Relaxed structures: Sn3Ge11

One point defect at a time was put into Sn3Ge11: Ge vacancy (site 7 of 11); Sn vacancy (site 2 of 3). The perfect cell has 42 atoms. Its lattice was held, and the atoms relaxed.

A neutral Ge vacancy (site 7 of 11) in Sn3Ge11 (R3m), 42-atom cell, relaxed in r2SCAN:
41
Lattice="0 7.2003 0 6.2356 3.6001 0 -2.0785 -1.2 -23.7779" pbc="T T T"
Ge 0.001 2.4 -23.704
Ge 4.157 2.4 -23.69
Ge 2.079 6.001 -23.704
Ge 0.003 2.401 -21.226
Ge 4.159 2.401 -21.203
Ge 2.081 6.002 -21.226
Ge 0.013 0.008 -20.432
Ge 2.071 3.608 -20.432
Ge 4.16 7.19 -20.432
Ge 0.004 0.002 -17.946
Ge 2.086 3.602 -17.946
Ge 4.162 7.206 -17.946
Ge -0.011 4.812 -17.154
Ge 4.162 4.785 -17.154
Ge 2.101 1.213 -17.149
Sn 4.167 4.386 -14.458
Sn -0.354 5.015 -14.458
Sn 2.439 1.408 -14.445
Ge 0 2.407 -13.682
Ge 2.085 5.997 -13.682
Sn 4.146 2.394 -11.433
Sn -0.007 2.397 -11.032
Sn 2.073 5.996 -11.032
Ge -0.088 -0.051 -10.113
Ge 2.152 3.55 -10.107
Ge 4.15 7.289 -10.107
Ge -0.02 -0.012 -7.642
Ge 2.092 3.589 -7.64
Ge 4.154 7.217 -7.64
Ge 2.069 1.195 -6.846
Ge 0.003 4.795 -6.846
Ge 4.154 4.805 -6.846
Sn 2.074 1.197 -4.176
Sn 0.002 4.796 -4.176
Sn 4.155 4.804 -4.176
Ge -0.001 2.398 -3.174
Ge 4.157 2.4 -3.184
Ge 2.076 6 -3.174
Ge 0.001 2.399 -0.709
Ge 4.159 2.401 -0.716
Ge 2.078 6.001 -0.709

A neutral Ge vacancy (site 7 of 11) in Sn3Ge11 (R3m), 42-atom cell, relaxed in PBEsol:
41
Lattice="0 7.1909 0 6.2275 3.5954 0 -2.0758 -1.1985 -23.7614" pbc="T T T"
Ge 0.001 2.396 -23.675
Ge 4.15 2.396 -23.658
Ge 2.076 5.994 -23.675
Ge 0.002 2.397 -21.192
Ge 4.151 2.397 -21.163
Ge 2.077 5.994 -21.192
Ge 0.012 0.007 -20.401
Ge 2.065 3.603 -20.401
Ge 4.153 7.178 -20.401
Ge -0.001 0 -17.907
Ge 2.08 3.595 -17.907
Ge 4.154 7.195 -17.907
Ge 2.093 1.208 -17.115
Ge -0.014 4.803 -17.114
Ge 4.153 4.777 -17.114
Sn 2.462 1.421 -14.414
Sn 4.153 4.348 -14.416
Sn -0.386 5.018 -14.416
Ge -0.001 2.398 -13.702
Ge 2.076 5.991 -13.702
Sn 4.149 2.395 -11.548
Sn -0.002 2.396 -11.052
Sn 2.074 5.992 -11.052
Ge -0.108 -0.062 -10.128
Ge 2.18 3.534 -10.128
Ge 4.15 7.312 -10.128
Ge -0.02 -0.012 -7.653
Ge 2.095 3.584 -7.654
Ge 4.151 7.214 -7.654
Ge 2.067 1.194 -6.856
Ge 0.008 4.788 -6.856
Ge 4.151 4.804 -6.856
Sn 2.071 1.196 -4.184
Sn 0.006 4.789 -4.184
Sn 4.15 4.802 -4.184
Ge 0 2.395 -3.164
Ge 4.153 2.398 -3.181
Ge 2.074 5.993 -3.164
Ge 0 2.395 -0.694
Ge 4.153 2.398 -0.705
Ge 2.074 5.993 -0.694
